Relaxed structures: ZrMoSe3Te

In ZrMoSe3Te, one Se atom in 12 (site 3 of 3) was replaced by P or S. All runs used one cell of 24 atoms, in which the atoms and the lattice relaxed.

ZrMoSe3Te (P3m1), relaxed in rVV10 (our DFT code):
{"group": "P3m1", "cell": {"a": 3.549, "c": 13.551}, "sites": [["Mo", "1a", 0, 0, 0.2564], ["Se", "1a", 0, 0, 0.6075], ["Se", "1c", "2/3", "1/3", 0.1363], ["Se", "1c", "2/3", "1/3", 0.3764], ["Te", "1a", 0, 0, 0.8906], ["Zr", "1c", "2/3", "1/3", 0.7327]]}

ZrMoSe3Te (P3m1), relaxed in LDA (CP2K):
{"group": "P3m1", "cell": {"a": 3.436, "c": 13.278}, "sites": [["Mo", "1b", "1/3", "2/3", 0.2567], ["Se", "1b", "1/3", "2/3", 0.6058], ["Se", "1c", "2/3", "1/3", 0.1361], ["Se", "1c", "2/3", "1/3", 0.3772], ["Te", "1b", "1/3", "2/3", 0.892], ["Zr", "1c", "2/3", "1/3", 0.7321]]}

P substituting for Se (site 3 of 3) in ZrMoSe3Te (P3m1), 1 in 12, relaxed in r2SCAN+rVV10 (our DFT code):
{"group": "P3m1", "cell": {"a": 7.014, "c": 13.465}, "sites": [["Mo", "1a", 0, 0, 0.7432], ["Mo", "3d", 0.5, 0, 0.743], ["P", "1a", 0, 0, 0.3811], ["Se", "1b", "1/3", "2/3", 0.6247], ["Se", "1b", "1/3", "2/3", 0.8617], ["Se", "3d", 0.0023, 0.5012, 0.392], ["Se", "3d", 0.3328, 0.1664, 0.6246], ["Se", "3d", 0.3336, 0.1668, 0.8616], ["Te", "1a", 0, 0, 0.1091], ["Te", "3d", 0.5008, 0.0015, 0.1125], ["Zr", "1b", "1/3", "2/3", 0.2654], ["Zr", "3d", 0.3295, 0.1647, 0.2713]]}

P substituting for Se (site 3 of 3) in ZrMoSe3Te (P3m1), 1 in 12, relaxed in rVV10 (our DFT code):
{"group": "P3m1", "cell": {"a": 7.081, "c": 13.545}, "sites": [["Mo", "1a", 0, 0, 0.7428], ["Mo", "3d", 0.5, 0, 0.7426], ["P", "1a", 0, 0, 0.3832], ["Se", "1b", "1/3", "2/3", 0.6226], ["Se", "1b", "1/3", "2/3", 0.8631], ["Se", "3d", 0.0019, 0.501, 0.3947], ["Se", "3d", 0.3328, 0.1664, 0.6224], ["Se", "3d", 0.3336, 0.1668, 0.863], ["Te", "1a", 0, 0, 0.1067], ["Te", "3d", 0.5008, 0.0015, 0.1102], ["Zr", "1b", "1/3", "2/3", 0.2667], ["Zr", "3d", 0.3285, 0.1643, 0.2721]]}

P substituting for Se (site 3 of 3) in ZrMoSe3Te (P3m1), 1 in 12, relaxed in LDA (CP2K):
{"group": "P3m1", "cell": {"a": 6.838, "c": 13.304}, "sites": [["Mo", "1a", 0, 0, 0.7423], ["Mo", "3d", 0.5, 0, 0.7419], ["P", "1a", 0, 0, 0.3861], ["Se", "1b", "1/3", "2/3", 0.6214], ["Se", "1b", "1/3", "2/3", 0.8628], ["Se", "3d", 0.0019, 0.5009, 0.3973], ["Se", "3d", 0.3327, 0.1663, 0.6213], ["Se", "3d", 0.3337, 0.1669, 0.8628], ["Te", "1a", 0, 0, 0.1065], ["Te", "3d", 0.5006, 0.0012, 0.1086], ["Zr", "1b", "1/3", "2/3", 0.269], ["Zr", "3d", 0.3298, 0.1649, 0.2721]]}

S substituting for Se (site 3 of 3) in ZrMoSe3Te (P3m1), 1 in 12, relaxed in r2SCAN+rVV10 (our DFT code):
{"group": "P3m1", "cell": {"a": 7.024, "c": 13.428}, "sites": [["Mo", "1a", 0, 0, 0.7437], ["Mo", "3d", 0.5, 0.0001, 0.7436], ["S", "1a", 0, 0, 0.3788], ["Se", "1b", "1/3", "2/3", 0.6251], ["Se", "1b", "1/3", "2/3", 0.8624], ["Se", "3d", 0.333, 0.1665, 0.6249], ["Se", "3d", 0.3335, 0.1668, 0.8624], ["Se", "3d", 0.5001, 0.0001, 0.3917], ["Te", "1a", 0, 0, 0.1111], ["Te", "3d", 0.5003, 0.0007, 0.1134], ["Zr", "1b", "1/3", "2/3", 0.2667], ["Zr", "3d", 0.3308, 0.1654, 0.2682]]}

S substituting for Se (site 3 of 3) in ZrMoSe3Te (P3m1), 1 in 12, relaxed in rVV10 (our DFT code):
{"group": "P3m1", "cell": {"a": 7.086, "c": 13.509}, "sites": [["Mo", "1a", 0, 0, 0.7431], ["Mo", "3d", 0.5, 0.0001, 0.743], ["S", "1a", 0, 0, 0.3812], ["Se", "1b", "1/3", "2/3", 0.6227], ["Se", "1b", "1/3", "2/3", 0.8637], ["Se", "3d", 0.0002, 0.5001, 0.3946], ["Se", "3d", 0.333, 0.1665, 0.6225], ["Se", "3d", 0.3335, 0.1667, 0.8636], ["Te", "1a", 0, 0, 0.1089], ["Te", "3d", 0.5006, 0.0012, 0.1109], ["Zr", "1b", "1/3", "2/3", 0.2675], ["Zr", "3d", 0.3304, 0.1652, 0.2696]]}

S substituting for Se (site 3 of 3) in ZrMoSe3Te (P3m1), 1 in 12, relaxed in LDA (CP2K):
{"group": "P3m1", "cell": {"a": 6.857, "c": 13.247}, "sites": [["Mo", "1a", 0, 0, 0.7426], ["Mo", "3d", 0.5001, 0.0001, 0.7424], ["S", "1a", 0, 0, 0.3834], ["Se", "1b", "1/3", "2/3", 0.6217], ["Se", "1b", "1/3", "2/3", 0.8636], ["Se", "3d", 0.0003, 0.5002, 0.3966], ["Se", "3d", 0.333, 0.1665, 0.6215], ["Se", "3d", 0.3335, 0.1667, 0.8635], ["Te", "1a", 0, 0, 0.1083], ["Te", "3d", 0.5006, 0.0012, 0.1095], ["Zr", "1b", "1/3", "2/3", 0.2685], ["Zr", "3d", 0.3305, 0.1652, 0.2705]]}
